Monoclinic Ba4PC from first principles

Ba4PC was modelled from Ba4PN (P2/m) by replacing N by C.

The DFT code relaxed the cell in r2SCAN, with the DFT code's soft PAW datasets, plane waves to 500 eV, Gaussian smearing of 0.1 eV. That geometry also served for the hybrid HSE06 and the hybrid HSE03+SOC. A copy was also relaxed with PBEsol.

Computing times, on virtual CPUs of a shared AMD EPYC server
Method | k-points | One run
r2SCAN | 5×9×5 | 76 s on 1 CPU
PBEsol | 5×9×5 | 52 s on 1 CPU
r2SCAN (second run) | 5×9×5 | 53 s on 1 CPU
HSE06 | 4×7×4 | 62 s on 4 CPUs
HSE03+SOC | 4×7×4 | 4.4 min on 8 CPUs
One run is the wall time to compute the 6-atom cell from scratch, at fixed geometry with those k-points, plus any analysis of its bands, orbitals and charges, which differs between methods.

The formation energy's elemental references include diamond-cubic C and orthorhombic P. HSE06 tends to make a metal's bands too wide and its moments too large, so a GGA is often nearer to measurement. HSE03+SOC tends to make a metal's bands too wide and its moments too large, so a GGA is often nearer to measurement. HSE03 is the screened hybrid HSE with about the range that was first printed for it, which is shorter than HSE06's. The density of states is a broadened average over interpolated bands, and can be 20% or more from the value at the Fermi level itself.

data_Ba4PC
_symmetry_space_group_name_H-M 'P2/m'
_symmetry_Int_Tables_number 10
_cell_length_a 7.793
_cell_length_b 4.435
_cell_length_c 8.251
_cell_angle_alpha 90
_cell_angle_beta 103.87
_cell_angle_gamma 90
loop_
_atom_site_label
_atom_site_fract_x
_atom_site_fract_y
_atom_site_fract_z
C1 0.5 0.5 0
P1 0 0 0
Ba1 0.6938 0 0.1922
Ba2 0.2463 0.5 0.1982

At 0 K, PBEsol finds no imaginary vibration in a supercell of 72 atoms.

Property | Method and value
Formation energy (eV/atom) | r2SCAN gives −0.276, PBEsol gives −0.140
Volume per atom (Å³) | r2SCAN gives 46.14, PBEsol gives 42.52
Bulk modulus (GPa) | PBEsol gives 11
Density of states at E_F (states/eV per atom) | r2SCAN gives 0.70, HSE06 gives 0.49, PBEsol gives 0.70, HSE03+SOC gives 0.56
Shear modulus (GPa) | PBEsol gives 5
Debye temperature from elasticity (K) | PBEsol gives 104
Highest phonon at Γ (cm⁻¹) | PBEsol gives 304

It has no band gap in r2SCAN. It has none in HSE06 or HSE03+SOC either.